Relaxed structures: PtSbTe

Films of PtSbTe with (001) faces were cut to different thicknesses. Each has the bulk's composition, and bare surfaces. The in-plane lattice was held at the bulk's, and all atoms relaxed.

The (001) surface of PtSbTe (P213), 6.5 Å film, relaxed in r2SCAN:
12
Lattice="6.6041 0 0 0 6.6041 0 0 0 17.9572" pbc="T T F"
Sb 5.611 0.96 6.55
Te 4.185 4.178 6.517
Pt 6.517 3.232 7.527
Pt 3.384 6.562 7.537
Te 0.811 5.752 7.891
Sb 2.445 2.431 7.993
Sb 4.16 5.733 9.964
Te 5.794 2.45 10.066
Pt 3.22 3.26 10.42
Pt 0.088 6.534 10.43
Te 2.419 0.875 11.44
Sb 0.993 4.262 11.407

The (001) surface of PtSbTe (P213), 6.5 Å film, relaxed in PBEsol:
12
Lattice="6.5454 0 0 0 6.5454 0 0 0 17.9572" pbc="T T F"
Te 4.147 4.143 6.519
Sb 5.525 0.96 6.561
Pt 6.444 3.214 7.549
Pt 3.324 6.487 7.542
Te 0.789 5.701 7.912
Sb 2.413 2.404 8.012
Sb 4.132 5.677 9.945
Te 5.756 2.428 10.046
Pt 3.221 3.215 10.415
Pt 0.101 6.486 10.409
Te 2.398 0.87 11.438
Sb 1.021 4.233 11.397

The (001) surface of PtSbTe (P213), 9.8 Å film, relaxed in r2SCAN:
18
Lattice="6.6041 0 0 0 6.6041 0 0 0 21.2288" pbc="T T F"
Sb 5.665 1.195 6.497
Te 4.236 4.44 6.523
Pt 3.411 0.237 7.54
Pt 6.564 3.484 7.499
Sb 2.489 2.688 7.991
Te 0.814 6.011 7.997
Te 5.75 2.464 9.858
Sb 4.139 5.768 9.859
Pt 3.273 3.328 10.566
Pt 6.575 6.578 10.663
Te 2.448 0.838 11.371
Sb 0.837 4.139 11.37
Sb 5.791 0.614 13.237
Te 4.116 3.895 13.231
Pt 0.109 3.065 13.689
Pt 3.262 6.422 13.73
Sb 2.363 2.107 14.731
Te 0.934 5.466 14.706

The (001) surface of PtSbTe (P213), 9.8 Å film, relaxed in PBEsol:
18
Lattice="6.5454 0 0 0 6.5454 0 0 0 21.2288" pbc="T T F"
Sb 5.593 1.222 6.531
Te 4.211 4.44 6.558
Pt 6.508 3.496 7.536
Pt 3.363 0.251 7.573
Sb 2.463 2.691 8.029
Te 0.811 5.989 8.031
Te 5.697 2.433 9.848
Sb 4.114 5.709 9.86
Pt 3.258 3.29 10.58
Pt 6.531 6.528 10.649
Te 2.425 0.84 11.381
Sb 0.841 4.109 11.368
Sb 5.735 0.582 13.2
Te 4.083 3.829 13.197
Pt 0.09 3.022 13.656
Pt 3.236 6.322 13.693
Sb 2.32 2.051 14.698
Te 0.938 5.378 14.671

The (001) surface of PtSbTe (P213), 13.1 Å film, relaxed in r2SCAN:
24
Lattice="6.6041 0 0 0 6.6041 0 0 0 24.5004" pbc="T T F"
Sb 5.705 1.055 6.439
Te 4.236 4.29 6.475
Pt 3.431 0.119 7.483
Pt 6.582 3.356 7.452
Sb 2.503 2.555 7.974
Te 0.823 5.88 7.961
Te 5.738 2.326 9.819
Sb 4.161 5.656 9.802
Pt 3.273 3.218 10.573
Pt 6.571 6.449 10.689
Te 2.474 0.712 11.445
Sb 0.819 4.009 11.393
Sb 5.785 0.707 13.107
Te 4.131 4.014 13.055
Pt 0.033 3.147 13.812
Pt 3.331 6.52 13.927
Sb 2.443 2.353 14.698
Te 0.866 5.628 14.681
Te 5.781 2.578 16.54
Sb 4.101 5.857 16.526
Pt 0.022 0.054 17.048
Pt 3.173 3.421 17.017
Te 2.368 0.988 18.025
Sb 0.899 4.357 18.062

The (001) surface of PtSbTe (P213), 13.1 Å film, relaxed in PBEsol:
24
Lattice="6.5454 0 0 0 6.5454 0 0 0 24.5004" pbc="T T F"
Sb 5.627 1.066 6.488
Te 4.204 4.274 6.526
Pt 3.378 0.116 7.53
Pt 6.515 3.352 7.509
Sb 2.467 2.54 8.026
Te 0.815 5.84 8.019
Te 5.678 2.283 9.825
Sb 4.136 5.581 9.815
Pt 3.244 3.166 10.594
Pt 6.535 6.386 10.681
Sb 0.816 3.966 11.416
Te 2.449 0.703 11.459
Te 4.097 3.975 13.042
Sb 5.729 0.693 13.085
Pt 0.011 3.114 13.82
Pt 3.302 6.439 13.907
Sb 2.409 2.308 14.685
Te 0.867 5.556 14.675
Te 5.73 2.567 16.481
Sb 4.078 5.812 16.474
Pt 0.03 0.079 16.992
Pt 3.168 3.388 16.97
Te 2.341 1.002 17.974
Sb 0.918 4.338 18.013
